Relaxed structures: Pb2SnI6

One point defect at a time was put into Pb2SnI6: Sn vacancy; Cu interstitial. The perfect cell has 36 atoms. Its lattice was held, and the atoms relaxed.

Pb2SnI6 (P-3m1), relaxed in PBE+D3(BJ):
{"group": "P-3m1", "cell": {"a": 4.528, "c": 20.925}, "sites": [["I", "2d", "1/3", "2/3", 0.2589], ["I", "2d", "1/3", "2/3", 0.5878], ["I", "2d", "1/3", "2/3", 0.9234], ["Pb", "2c", 0, 0, 0.1678], ["Sn", "1b", 0, 0, 0.5]]}

A neutral Sn vacancy in Pb2SnI6 (P-3m1), 36-atom cell, spin-polarized, relaxed in PBE+D3(BJ):
{"group": "P-3m1", "cell": {"a": 9.056, "c": 20.925}, "sites": [["I", "2d", "1/3", "2/3", 0.0784], ["I", "2d", "1/3", "2/3", 0.4134], ["I", "2d", "1/3", "2/3", 0.7397], ["I", "6i", 0.166, 0.3319, 0.2619], ["I", "6i", 0.1668, 0.3337, 0.9214], ["I", "6i", 0.1697, 0.3393, 0.5803], ["Pb", "2c", 0, 0, 0.1697], ["Pb", "6i", 0.0002, 0.5001, 0.8299], ["Sn", "3f", 0, 0.5, 0.5]]}

A neutral Cu interstitial in Pb2SnI6 (P-3m1), 36-atom cell, spin-polarized, relaxed in PBE+D3(BJ):
{"group": "P3m1", "cell": {"a": 9.056, "c": 20.925}, "sites": [["Cu", "1a", 0, 0, 0.6131], ["I", "1a", 0, 0, 0.0775], ["I", "1a", 0, 0, 0.4124], ["I", "1a", 0, 0, 0.742], ["I", "1b", "1/3", "2/3", 0.2596], ["I", "1b", "1/3", "2/3", 0.5872], ["I", "1b", "1/3", "2/3", 0.9255], ["I", "3d", 0.0021, 0.5011, 0.7429], ["I", "3d", 0.0035, 0.5017, 0.4129], ["I", "3d", 0.3324, 0.1662, 0.5895], ["I", "3d", 0.3333, 0.1666, 0.2598], ["I", "3d", 0.3342, 0.1671, 0.9246], ["I", "3d", 0.5001, 0.0002, 0.0777], ["Pb", "1c", "2/3", "1/3", 0.1689], ["Pb", "1c", "2/3", "1/3", 0.8331], ["Pb", "3d", 0.1666, 0.3333, 0.1685], ["Pb", "3d", 0.1682, 0.3364, 0.8351], ["Sn", "1c", "2/3", "1/3", 0.4936], ["Sn", "3d", 0.1675, 0.3351, 0.4992]]}
